Relaxed structures: MgCd2Zn2O5

In MgCd2Zn2O5, one Cd atom in 10 (site 1 of 2) was replaced by Al or Ga. All runs used one cell of 50 atoms, in which the atoms and the lattice relaxed.

Al substituting for Cd (site 1 of 2) in MgCd2Zn2O5 (Cm), 1 in 10, relaxed in r2SCAN:
50
Lattice="4.0649 0 -7.1413 -5.5453 -8.3515 0.0246 -5.5453 8.3515 0.0246" pbc="T T T"
Zn -1.508 -5.054 -7.116
Zn -1.508 5.054 -7.116
O 0.469 -1.65 -6.813
O -5.075 0 -6.789
O 0.469 1.65 -6.813
O 0.446 -5.05 -6.745
O 0.446 5.05 -6.745
Zn 0.953 -3.327 -5.837
Zn -4.604 -1.631 -5.762
Zn 0.992 0 -5.805
Zn -4.604 1.631 -5.762
Zn 0.953 3.327 -5.837
O -2.643 -1.619 -5.625
O -2.643 1.619 -5.625
O -2.641 -5.047 -5.508
O 2.942 0 -5.511
O -2.641 5.047 -5.508
Cd -2.094 -3.305 -4.318
Cd -2.051 0 -4.293
Cd -2.094 3.305 -4.318
Cd -7.532 -1.671 -4.212
Cd -7.532 1.671 -4.212
O 0.083 -3.369 -4.099
O 0.1 0 -4.069
O 0.083 3.369 -4.099
O -5.292 -1.403 -3.853
O -5.292 1.403 -3.853
Cd -4.937 -6.656 -2.769
Cd -4.988 -3.334 -2.769
Al -4.932 0 -2.805
Cd -4.988 3.334 -2.769
Cd -4.937 6.656 -2.769
O -3.195 0 -2.327
O -2.86 -3.341 -2.249
O -8.357 -1.678 -2.188
O -8.357 1.678 -2.188
O -2.86 3.341 -2.249
Mg -2.515 -1.653 -1.319
Mg -7.941 0 -1.259
O -5.893 0 -1.273
Mg -2.515 1.653 -1.319
Mg -8.015 -3.354 -1.217
Mg -8.015 3.354 -1.217
O -0.587 -1.635 -0.96
O -0.587 1.635 -0.96
O -6.077 -3.361 -0.887
O -6.077 3.361 -0.887
Zn -5.519 -1.668 -0.04
Zn -0.014 0 0
Zn -5.519 1.668 -0.04

Al substituting for Cd (site 1 of 2) in MgCd2Zn2O5 (Cm), 1 in 10, relaxed in PBEsol:
50
Lattice="4.0632 0 -7.1254 -5.5396 -8.346 0.0264 -5.5396 8.346 0.0264" pbc="T T T"
Zn 4.054 0 -7.123
O 0.471 -1.65 -6.789
O -5.068 0 -6.763
O 0.471 1.65 -6.789
O 0.45 -5.044 -6.723
O 0.45 5.044 -6.723
Zn 0.958 -3.325 -5.818
Zn 0.989 0 -5.786
Zn 0.958 3.325 -5.818
Zn -4.597 -1.632 -5.744
Zn -4.597 1.632 -5.744
O -2.635 -1.62 -5.606
O -2.635 1.62 -5.606
O -2.631 -5.042 -5.491
O 2.938 0 -5.499
O -2.631 5.042 -5.491
Cd -2.085 -3.303 -4.307
Cd -2.051 0 -4.282
Cd -2.085 3.303 -4.307
Cd -7.529 -1.669 -4.201
Cd -7.529 1.669 -4.201
O 0.085 -3.366 -4.083
O 0.093 0 -4.054
O 0.085 3.366 -4.083
O -5.298 -1.41 -3.849
O -5.298 1.41 -3.849
Cd -4.934 -6.653 -2.76
Cd -4.982 -3.33 -2.765
Al -4.933 0 -2.799
Cd -4.982 3.33 -2.765
Cd -4.934 6.653 -2.76
O -2.859 -3.336 -2.255
O -3.188 0 -2.327
O -2.859 3.336 -2.255
O -8.356 -1.676 -2.19
O -8.356 1.676 -2.19
Mg -2.51 -1.65 -1.318
Mg -7.937 0 -1.255
O -5.888 0 -1.256
Mg -2.51 1.65 -1.318
Mg -8.009 -3.353 -1.218
Mg -8.009 3.353 -1.218
O -0.577 -1.636 -0.954
O -0.577 1.636 -0.954
O -6.065 -3.358 -0.887
O -6.065 3.358 -0.887
Zn -5.561 -5.047 0.027
Zn -5.511 -1.667 -0.038
Zn -5.511 1.667 -0.038
Zn -5.561 5.047 0.027

Ga substituting for Cd (site 1 of 2) in MgCd2Zn2O5 (Cm), 1 in 10, relaxed in r2SCAN:
50
Lattice="4.0649 0 -7.1683 -5.55 -8.3563 0.022 -5.55 8.3563 0.022" pbc="T T T"
Zn -1.509 -5.051 -7.142
Zn -1.509 5.051 -7.142
O 0.447 -5.048 -6.785
O 0.468 -1.656 -6.84
O -5.08 0 -6.822
O 0.468 1.656 -6.84
O 0.447 5.048 -6.785
Zn 0.95 -3.334 -5.86
Zn 0.95 3.334 -5.86
Zn -4.604 -1.638 -5.807
Zn 0.985 0 -5.837
Zn -4.604 1.638 -5.807
O -2.647 -1.628 -5.632
O -2.647 1.628 -5.632
O -2.648 -5.041 -5.538
O 2.937 0 -5.545
O -2.648 5.041 -5.538
Cd -2.016 -6.682 -4.266
Cd -2.097 -3.313 -4.327
Cd -2.043 0 -4.318
Cd -2.097 3.313 -4.327
Cd -2.016 6.682 -4.266
O 0.084 -3.366 -4.118
O 0.11 0 -4.092
O 0.084 3.366 -4.118
O -5.326 -1.46 -3.915
O -5.326 1.46 -3.915
Cd -4.95 -6.663 -2.783
Cd -4.992 -3.35 -2.776
Ga -4.946 0 -2.812
Cd -4.992 3.35 -2.776
Cd -4.95 6.663 -2.783
O -2.861 -3.345 -2.258
O -3.125 0 -2.324
O -2.861 3.345 -2.258
O -8.37 -1.678 -2.209
O -8.37 1.678 -2.209
Mg -2.505 -1.664 -1.313
Mg -7.966 0 -1.273
Mg -2.505 1.664 -1.313
Mg -8.02 -3.352 -1.233
O -5.929 0 -1.2
Mg -8.02 3.352 -1.233
O -0.576 -1.641 -0.958
O -0.576 1.641 -0.958
O -6.083 -3.362 -0.894
O -6.083 3.362 -0.894
Zn -5.526 -1.68 -0.022
Zn -0.011 0 0
Zn -5.526 1.68 -0.022

Ga substituting for Cd (site 1 of 2) in MgCd2Zn2O5 (Cm), 1 in 10, relaxed in PBEsol:
50
Lattice="4.0643 0 -7.1502 -5.545 -8.3525 0.0243 -5.545 8.3525 0.0243" pbc="T T T"
Zn -1.499 -5.046 -7.123
Zn 4.057 0 -7.148
Zn -1.499 5.046 -7.123
O 0.451 -5.043 -6.76
O 0.471 -1.656 -6.813
O -5.073 0 -6.793
O 0.471 1.656 -6.813
O 0.451 5.043 -6.76
Zn 0.955 -3.333 -5.839
Zn -4.597 -1.639 -5.786
Zn 0.984 0 -5.817
Zn -4.597 1.639 -5.786
Zn 0.955 3.333 -5.839
O -2.64 -1.63 -5.61
O -2.64 1.63 -5.61
O -2.639 -5.037 -5.519
O 2.934 0 -5.53
O -2.639 5.037 -5.519
Cd -2.018 -6.68 -4.255
Cd -2.088 -3.312 -4.314
Cd -2.04 0 -4.305
Cd -2.088 3.312 -4.314
Cd -2.018 6.68 -4.255
O 0.085 -3.362 -4.101
O 0.106 0 -4.075
O 0.085 3.362 -4.101
O -5.333 -1.468 -3.907
O -5.333 1.468 -3.907
Cd -4.947 -6.661 -2.773
Cd -4.986 -3.348 -2.769
Ga -4.946 0 -2.806
Cd -4.986 3.348 -2.769
Cd -4.947 6.661 -2.773
O -2.861 -3.341 -2.262
O -3.119 0 -2.325
O -2.861 3.341 -2.262
O -8.369 -1.677 -2.209
O -8.369 1.677 -2.209
Mg -2.501 -1.663 -1.312
Mg -7.963 0 -1.268
Mg -2.501 1.663 -1.312
Mg -8.014 -3.352 -1.232
O -5.923 0 -1.184
Mg -8.014 3.352 -1.232
O -0.566 -1.643 -0.953
O -0.566 1.643 -0.953
O -6.071 -3.359 -0.892
O -6.071 3.359 -0.892
Zn -5.518 -1.68 -0.019
Zn -5.518 1.68 -0.019
